Relaxed structures: Pb3SnS4

In Pb3SnS4, one Sn atom in 4 was replaced by In or Tl. All runs used one cell of 32 atoms, in which the atoms and the lattice relaxed.

In substituting for Sn in Pb3SnS4 (P4/mmm), 1 in 4, relaxed in r2SCAN (VASP):
{"group": "I4/mmm", "cell": {"a": 8.386, "c": 23.697}, "sites": [["In", "2a", 0, 0, 0], ["Pb", "4d", 0, 0.5, 0.25], ["Pb", "4e", 0, 0, 0.2494], ["Pb", "16m", 0.2498, 0.2498, 0.1238], ["S", "4e", 0, 0, 0.1208], ["S", "4e", 0, 0, 0.3774], ["S", "8f", 0.25, 0.25, 0.25], ["S", "8g", 0, 0.5, 0.1227], ["S", "8h", 0.2483, 0.2483, 0], ["Sn", "2b", 0, 0, 0.5], ["Sn", "4c", 0, 0.5, 0]]}

In substituting for Sn in Pb3SnS4 (P4/mmm), 1 in 4, relaxed in PBEsol (VASP):
{"group": "I4/mmm", "cell": {"a": 8.284, "c": 23.422}, "sites": [["In", "2a", 0, 0, 0], ["Pb", "4d", 0, 0.5, 0.25], ["Pb", "4e", 0, 0, 0.2492], ["Pb", "16m", 0.2498, 0.2498, 0.124], ["S", "4e", 0, 0, 0.1216], ["S", "4e", 0, 0, 0.3774], ["S", "8f", 0.25, 0.25, 0.25], ["S", "8g", 0, 0.5, 0.1226], ["S", "8h", 0.2493, 0.2493, 0], ["Sn", "2b", 0, 0, 0.5], ["Sn", "4c", 0, 0.5, 0]]}

Tl substituting for Sn in Pb3SnS4 (P4/mmm), 1 in 4, relaxed in r2SCAN (VASP):
{"group": "I4/mmm", "cell": {"a": 8.4, "c": 23.772}, "sites": [["Pb", "4d", 0, 0.5, 0.25], ["Pb", "4e", 0, 0, 0.2503], ["Pb", "16m", 0.2498, 0.2498, 0.1241], ["S", "4e", 0, 0, 0.1306], ["S", "4e", 0, 0, 0.3819], ["S", "8f", 0.25, 0.25, 0.25], ["S", "8g", 0, 0.5, 0.1225], ["S", "8h", 0.2363, 0.2363, 0.5], ["Sn", "2b", 0, 0, 0.5], ["Sn", "4c", 0, 0.5, 0], ["Tl", "2a", 0, 0, 0]]}

Tl substituting for Sn in Pb3SnS4 (P4/mmm), 1 in 4, relaxed in PBEsol (VASP):
{"group": "I4/mmm", "cell": {"a": 8.3, "c": 23.475}, "sites": [["Pb", "4d", 0, 0.5, 0.25], ["Pb", "4e", 0, 0, 0.2509], ["Pb", "16m", 0.2495, 0.2495, 0.1242], ["S", "4e", 0, 0, 0.1295], ["S", "4e", 0, 0, 0.3808], ["S", "8f", 0.25, 0.25, 0.25], ["S", "8g", 0, 0.5, 0.1226], ["S", "8h", 0.2385, 0.2385, 0.5], ["Sn", "2b", 0, 0, 0.5], ["Sn", "4c", 0, 0.5, 0], ["Tl", "2a", 0, 0, 0]]}
